Relaxed structures: Pt3S2Se4

In Pt3S2Se4, one Pt atom in 12 (next to 6 Se) was replaced by Rh, In or Bi. All runs used one cell of 36 atoms, in which the atoms and the lattice relaxed.

Rh substituting for Pt (next to 6 Se) in Pt3S2Se4 (P-3m1), 1 in 12, relaxed in PBE+D3(BJ):
{"group": "P-3m1", "cell": {"a": 7.405, "c": 14.275}, "sites": [["Pt", "2c", 0, 0, 0.1561], ["Pt", "3f", 0, 0.5, 0.5], ["Pt", "6i", 0.0002, 0.5001, 0.8439], ["Rh", "1b", 0, 0, 0.5], ["S", "2d", "1/3", "2/3", 0.0743], ["S", "6i", 0.1668, 0.3335, 0.9256], ["Se", "2d", "1/3", "2/3", 0.4092], ["Se", "2d", "1/3", "2/3", 0.7532], ["Se", "6i", 0.1644, 0.3287, 0.591], ["Se", "6i", 0.1665, 0.3331, 0.2466]]}

In substituting for Pt (next to 6 Se) in Pt3S2Se4 (P-3m1), 1 in 12, relaxed in PBE+D3(BJ):
{"group": "P-3m1", "cell": {"a": 7.436, "c": 14.488}, "sites": [["In", "1b", 0, 0, 0.5], ["Pt", "2c", 0, 0, 0.1542], ["Pt", "3f", 0, 0.5, 0.5], ["Pt", "6i", 0.0008, 0.5004, 0.1529], ["S", "2d", "1/3", "2/3", 0.0719], ["S", "6i", 0.1668, 0.3335, 0.9261], ["Se", "2d", "1/3", "2/3", 0.4101], ["Se", "2d", "1/3", "2/3", 0.759], ["Se", "6i", 0.1671, 0.3343, 0.2424], ["Se", "6i", 0.1766, 0.3531, 0.5975]]}

Bi substituting for Pt (next to 6 Se) in Pt3S2Se4 (P-3m1), 1 in 12, relaxed in PBE+D3(BJ):
{"group": "P-3m1", "cell": {"a": 7.434, "c": 14.745}, "sites": [["Bi", "1b", 0, 0, 0.5], ["Pt", "2c", 0, 0, 0.1515], ["Pt", "3f", 0, 0.5, 0.5], ["Pt", "6i", 0.0014, 0.5007, 0.1497], ["S", "2d", "1/3", "2/3", 0.0705], ["S", "6i", 0.1665, 0.3331, 0.9277], ["Se", "2d", "1/3", "2/3", 0.4103], ["Se", "2d", "1/3", "2/3", 0.7641], ["Se", "6i", 0.1672, 0.3343, 0.2386], ["Se", "6i", 0.1828, 0.3656, 0.6009]]}
